Relaxed structures: InGaN2

In InGaN2, every In atom was replaced by Al or Sc. Each began in the structure of InGaN2, and the atoms and the lattice relaxed within its symmetry.

ScGaN2 (P3m1), held on the lattice of InGaN2, relaxed in PBE (VASP):
{"group": "P3m1", "cell": {"a": 3.398, "c": 5.562}, "sites": [["Ga", "1b", "1/3", "2/3", 0.0034], ["N", "1a", 0, 0, 0.889], ["N", "1b", "1/3", "2/3", 0.3657], ["Sc", "1a", 0, 0, 0.4918]]}
